Relaxed structures: YbPb

Films of YbPb with (110) faces were cut to different thicknesses. Each has the bulk's composition, and bare surfaces. The in-plane lattice was held at the bulk's, and all atoms relaxed.

YbPb (P4/mmm), relaxed in PBEsol:
{"group": "P4/mmm", "cell": {"a": 3.513, "c": 4.44}, "sites": [["Pb", "1d", 0.5, 0.5, 0.5], ["Yb", "1a", 0, 0, 0]]}

The (110) surface of YbPb (P4/mmm), 5.0 Å film, relaxed in r2SCAN:
4
Lattice="4.4678 0 0 0 5.0357 0 0 0 15.4902" pbc="T T F"
Yb 0 2.518 6.466
Pb 2.234 0 6.645
Pb 2.234 2.518 8.845
Yb 0 0 9.024

The (110) surface of YbPb (P4/mmm), 5.0 Å film, relaxed in PBEsol:
4
Lattice="4.4401 0 0 0 4.9688 0 0 0 15.4902" pbc="T T F"
Yb 0 2.484 6.473
Pb 2.22 0 6.647
Pb 2.22 2.484 8.844
Yb 0 0 9.018

The (110) surface of YbPb (P4/mmm), 7.5 Å film, relaxed in r2SCAN:
6
Lattice="4.4678 0 0 0 5.0357 0 0 0 17.9804" pbc="T T F"
Pb 2.234 0 6.433
Yb 0 2.518 6.419
Yb 0 0 8.99
Pb 2.234 2.518 8.99
Pb 2.234 0 11.547
Yb 0 2.518 11.562

The (110) surface of YbPb (P4/mmm), 7.5 Å film, relaxed in PBEsol:
6
Lattice="4.4401 0 0 0 4.9688 0 0 0 17.9804" pbc="T T F"
Yb 0 2.484 6.447
Pb 2.22 0 6.476
Yb 0 0 8.99
Pb 2.22 2.484 8.99
Pb 2.22 0 11.504
Yb 0 2.484 11.533

The (110) surface of YbPb (P4/mmm), 10.0 Å film, relaxed in r2SCAN (doubtful):
8
Lattice="4.4678 0 0 0 5.0357 0 0 0 20.4705" pbc="T T F"
Yb 0 2.518 6.411
Pb 2.234 0 6.513
Pb 2.234 2.518 8.923
Yb 0 0 9.013
Pb 2.234 0 11.548
Yb 0 2.518 11.457
Pb 2.234 2.518 13.957
Yb 0 0 14.06

The (110) surface of YbPb (P4/mmm), 10.0 Å film, relaxed in PBEsol:
8
Lattice="4.4401 0 0 0 4.9688 0 0 0 20.4705" pbc="T T F"
Yb 0 2.484 6.46
Pb 2.22 0 6.575
Pb 2.22 2.484 8.945
Yb 0 0 9.035
Yb 0 2.484 11.435
Pb 2.22 0 11.526
Pb 2.22 2.484 13.896
Yb 0 0 14.01

The (110) surface of YbPb (P4/mmm), 12.5 Å film, relaxed in r2SCAN:
10
Lattice="4.4678 0 0 0 5.0357 0 0 0 22.9607" pbc="T T F"
Yb 0 2.518 6.386
Pb 2.234 0 6.453
Pb 2.234 2.518 8.898
Yb 0 0 8.977
Pb 2.234 0 11.48
Yb 0 2.518 11.48
Yb 0 0 13.984
Pb 2.234 2.518 14.063
Pb 2.234 0 16.508
Yb 0 2.518 16.574

The (110) surface of YbPb (P4/mmm), 12.5 Å film, relaxed in PBEsol:
10
Lattice="4.4401 0 0 0 4.9688 0 0 0 22.9607" pbc="T T F"
Pb 2.22 0 6.528
Yb 0 2.484 6.454
Pb 2.22 2.484 8.943
Yb 0 0 9.013
Pb 2.22 0 11.48
Yb 0 2.484 11.48
Yb 0 0 13.948
Pb 2.22 2.484 14.018
Pb 2.22 0 16.433
Yb 0 2.484 16.507
